Crystal record: Cu3Zn3OS5 (P3m1)

The starting structure is that of CuS (P6_3/mmc), with 1/6 of the S replaced by O and 1/2 of the Cu replaced by Zn in one ordered arrangement.

PBE+D3(BJ): plane-wave DFT (VASP), gave the structure

Computing times, on virtual CPUs of a shared server
Method | k-points | One run
PBE+D3(BJ) (VASP) | 10×10×2 | 4 min on 2 CPUs
r2SCAN+D3(BJ) (VASP) | 10×10×2 | 14 min on 6 CPUs
One run is the wall time to compute the 12-atom cell from scratch, at fixed geometry with those k-points, plus any analysis of its bands, orbitals and charges, which differs between methods.

An atom moved by 0.8 Å as the cell relaxed, so its bonds may not be those that it was built with. It slid into another structure than the one on which the other cells were built, so they differ from it in more than one way. A machine-learned potential finds that this structure, once disturbed, distorts and gains at least 83 meV per atom. The density of states is a broadened average over interpolated bands, and can be 20% or more from the value at the Fermi level itself. The formation energy's elemental references include the S8 molecule.

data_Cu3Zn3OS5
_symmetry_space_group_name_H-M 'P3m1'
_symmetry_Int_Tables_number 156
_cell_length_a 3.718
_cell_length_b 3.718
_cell_length_c 17.455
_cell_angle_alpha 90
_cell_angle_beta 90
_cell_angle_gamma 120
loop_
_atom_site_label
_atom_site_fract_x
_atom_site_fract_y
_atom_site_fract_z
O1 0 0 0.0582
S1 0 0 0.4184
S2 0 0 0.9634
S3 0 0 0.619
S4 0.6667 0.3333 0.7835
S5 0.3333 0.6667 0.234
Cu1 0.6667 0.3333 0.5862
Cu2 0.3333 0.6667 0.1082
Cu3 0.6667 0.3333 0.21
Zn1 0.3333 0.6667 0.3801
Zn2 0.6667 0.3333 0.9124
Zn3 0.3333 0.6667 0.7267

Property | PBE+D3(BJ)
Formation energy (eV/atom) | −0.377
Volume per atom (Å³) | 17.42
Density of states within 0.4 eV of E_F (states/eV per atom) | 0.23

It has no band gap in PBE+D3(BJ), and the states at the Fermi level are mainly Cu d and S p. Local-orbital LDA in the program SIESTA disagrees on the volume per atom, giving 16.04 Å³.

At 0 K, local-orbital LDA in the program SIESTA finds it unstable, with imaginary vibration at the zone centre (down to 76i cm⁻¹).